Relaxed structures: In4Se3S

Sheets with different numbers of (100) layers were taken from layered In4Se3S, stacked as in the bulk. Indices refer to the conventional cell of the ordered crystal (Pm). On the hexagonal axes of the simpler crystal in which S and Se aren't told apart, (100) is of the type {0001}. Each sheet stands free in vacuum, and its atoms and in-plane lattice relaxed.

In4Se3S (Pm), relaxed in HSE06+D3 (VASP):
{"group": "Pm", "cell": {"a": 8.818, "b": 3.989, "c": 13.817, "beta": 105.04}, "sites": [["In", "1a", 0.6701, 0, 0.9437], ["In", "1a", 0.6708, 0, 0.4467], ["In", "1a", 0.9981, 0, 0.5042], ["In", "1a", 0.9982, 0, 0.995], ["In", "1b", 0, 0.5, 0.2499], ["In", "1b", 0.6686, 0.5, 0.6952], ["In", "1b", 0.6725, 0.5, 0.1953], ["In", "1b", 0.9965, 0.5, 0.7493], ["S", "1a", 0.1269, 0, 0.6907], ["S", "1b", 0.1275, 0.5, 0.9349], ["Se", "1a", 0.1466, 0, 0.1876], ["Se", "1a", 0.5193, 0, 0.5873], ["Se", "1a", 0.5237, 0, 0.0871], ["Se", "1b", 0.146, 0.5, 0.4435], ["Se", "1b", 0.519, 0.5, 0.8368], ["Se", "1b", 0.5238, 0.5, 0.3375]]}

In4Se3S (Pm), relaxed in rVV10 (our DFT code):
{"group": "Pm", "cell": {"a": 8.622, "b": 4.076, "c": 14.109, "beta": 105.76}, "sites": [["In", "1a", 0.0051, 0, 0.9958], ["In", "1a", 0.0055, 0, 0.506], ["In", "1a", 0.6626, 0, 0.9419], ["In", "1a", 0.6645, 0, 0.4459], ["In", "1b", 0.0047, 0.5, 0.2506], ["In", "1b", 0.006, 0.5, 0.7511], ["In", "1b", 0.6633, 0.5, 0.1933], ["In", "1b", 0.6639, 0.5, 0.6947], ["S", "1a", 0.1428, 0, 0.6935], ["S", "1b", 0.1427, 0.5, 0.9378], ["Se", "1a", 0.1598, 0, 0.19], ["Se", "1a", 0.5064, 0, 0.5858], ["Se", "1a", 0.5072, 0, 0.0834], ["Se", "1b", 0.1599, 0.5, 0.4457], ["Se", "1b", 0.5038, 0.5, 0.8336], ["Se", "1b", 0.5094, 0.5, 0.3355]]}

In4Se3S (Pm), relaxed in r2SCAN+D3(BJ) (our DFT code):
{"group": "Pm", "cell": {"a": 8.682, "b": 3.987, "c": 13.801, "beta": 105.34}, "sites": [["In", "1a", 0.0006, 0, 0.5048], ["In", "1a", 0.001, 0, 0.9955], ["In", "1a", 0.6675, 0, 0.9428], ["In", "1a", 0.6683, 0, 0.4464], ["In", "1b", 0.0006, 0.5, 0.7501], ["In", "1b", 0.0009, 0.5, 0.2501], ["In", "1b", 0.6675, 0.5, 0.695], ["In", "1b", 0.6684, 0.5, 0.1943], ["S", "1a", 0.1346, 0, 0.6921], ["S", "1b", 0.1349, 0.5, 0.9366], ["Se", "1a", 0.1519, 0, 0.1889], ["Se", "1a", 0.5138, 0, 0.5867], ["Se", "1a", 0.5163, 0, 0.0851], ["Se", "1b", 0.1516, 0.5, 0.4444], ["Se", "1b", 0.5124, 0.5, 0.8352], ["Se", "1b", 0.5172, 0.5, 0.3366]]}

A sheet of In4Se3S (Pm), 1 layer, relaxed in HSE06+D3 (VASP):
16
Lattice="13.8001 0 0 0 3.9853 0 0 0 18.4438" pbc="T T F"
Se 2.251 0 6.514
Se 5.795 1.993 6.526
S 9.247 0 6.724
S 12.603 1.993 6.709
In 6.958 0 7.806
In 13.74 0 7.799
In 3.451 1.993 7.768
In 10.347 1.993 7.844
In 6.91 0 10.597
In 13.785 0 10.591
In 3.451 1.993 10.559
In 10.344 1.993 10.636
Se 2.303 0 11.838
Se 9.191 0 11.911
Se 5.741 1.993 11.856
Se 12.658 1.993 11.891

A sheet of In4Se3S (Pm), 1 layer, relaxed in rVV10 (our DFT code):
16
Lattice="14.02 0 0 0 4.0559 0 0 0 18.4438" pbc="T T F"
Se 2.285 0 6.446
Se 5.892 2.028 6.461
S 9.396 0 6.671
S 12.803 2.028 6.657
In 3.506 2.028 7.739
In 7.069 0 7.786
In 13.959 0 7.779
In 10.512 2.028 7.824
In 7.019 0 10.619
In 14.004 0 10.614
In 3.506 2.028 10.574
In 10.508 2.028 10.657
Se 2.342 0 11.896
Se 5.83 2.028 11.917
Se 9.338 0 11.974
Se 12.859 2.028 11.954

A sheet of In4Se3S (Pm), 1 layer, relaxed in r2SCAN+D3(BJ) (our DFT code):
16
Lattice="13.7688 0 0 0 3.9817 0 0 0 18.4438" pbc="T T F"
Se 2.246 0 6.501
Se 5.784 1.991 6.515
S 9.225 0 6.71
S 12.575 1.991 6.697
In 6.94 0 7.811
In 13.71 0 7.803
In 3.443 1.991 7.767
In 10.323 1.991 7.845
In 6.894 0 10.598
In 13.753 0 10.592
In 3.443 1.991 10.556
In 10.32 1.991 10.633
Se 2.299 0 11.848
Se 9.172 0 11.923
Se 5.727 1.991 11.869
Se 12.628 1.991 11.903

A sheet of In4Se3S (Pm), 2 layers, relaxed in HSE06+D3 (VASP):
32
Lattice="13.7979 0 0 0 3.9842 0 0 0 26.7416" pbc="T T F"
Se 2.241 0 6.39
Se 5.786 1.992 6.392
S 9.243 0 6.588
S 12.602 1.992 6.584
In 3.444 1.992 7.638
In 6.954 0 7.668
In 13.731 0 7.684
In 10.344 1.992 7.709
In 3.442 1.992 10.43
In 6.909 0 10.457
In 13.773 0 10.478
In 10.345 1.992 10.499
Se 2.297 0 11.711
Se 5.739 1.992 11.711
Se 9.189 0 11.766
Se 12.645 1.992 11.772
Se 4.55 0 14.96
Se 8.083 1.992 14.971
S 11.533 0 15.139
S 1.103 1.992 15.128
In 2.233 0 16.226
In 9.252 0 16.239
In 5.744 1.992 16.215
In 12.641 1.992 16.25
In 2.279 0 19.019
In 9.206 0 19.028
In 5.745 1.992 19.004
In 12.639 1.992 19.042
Se 4.591 0 20.277
Se 11.494 0 20.326
Se 1.147 1.992 20.312
Se 8.04 1.992 20.291

A sheet of In4Se3S (Pm), 2 layers, relaxed in rVV10 (our DFT code):
32
Lattice="14.056 0 0 0 4.0661 0 0 0 26.7416" pbc="T T F"
Se 5.895 2.033 6.448
Se 2.288 0 6.454
S 9.422 0 6.643
S 12.847 2.033 6.649
In 3.511 2.033 7.739
In 7.091 0 7.75
In 13.991 0 7.782
In 10.543 2.033 7.79
In 7.045 0 10.581
In 14.027 0 10.621
In 3.503 2.033 10.576
In 10.545 2.033 10.623
Se 2.336 0 11.895
Se 9.37 0 11.926
Se 5.855 2.033 11.876
Se 12.879 2.033 11.951
Se 4.639 0 14.792
Se 8.236 2.033 14.81
S 1.119 2.033 14.947
S 11.744 0 14.964
In 2.269 0 16.079
In 9.426 0 16.114
In 5.85 2.033 16.09
In 12.873 2.033 16.102
In 2.314 0 18.916
In 9.374 0 18.945
In 5.847 2.033 18.921
In 12.869 2.033 18.941
Se 4.665 0 20.222
Se 1.163 2.033 20.245
Se 8.186 2.033 20.244
Se 11.712 0 20.267

A sheet of In4Se3S (Pm), 2 layers, relaxed in r2SCAN+D3(BJ) (our DFT code):
32
Lattice="13.7823 0 0 0 3.9858 0 0 0 26.7416" pbc="T T F"
Se 2.244 0 6.475
Se 5.779 1.993 6.474
S 9.233 0 6.659
S 12.594 1.993 6.66
In 3.442 1.993 7.737
In 6.947 0 7.756
In 13.72 0 7.774
In 10.334 1.993 7.791
In 6.904 0 10.541
In 3.434 1.993 10.526
In 13.755 0 10.566
In 10.335 1.993 10.577
Se 2.29 0 11.816
Se 5.736 1.993 11.807
Se 9.184 0 11.856
Se 12.629 1.993 11.869
Se 4.551 0 14.869
Se 8.075 1.993 14.885
S 11.517 0 15.035
S 1.102 1.993 15.02
In 2.23 0 16.132
In 5.738 1.993 16.137
In 9.242 0 16.161
In 12.625 1.993 16.157
In 2.272 0 18.921
In 9.194 0 18.945
In 5.736 1.993 18.921
In 12.621 1.993 18.948
Se 4.579 0 20.199
Se 11.483 0 20.247
Se 1.143 1.993 20.225
Se 8.029 1.993 20.219
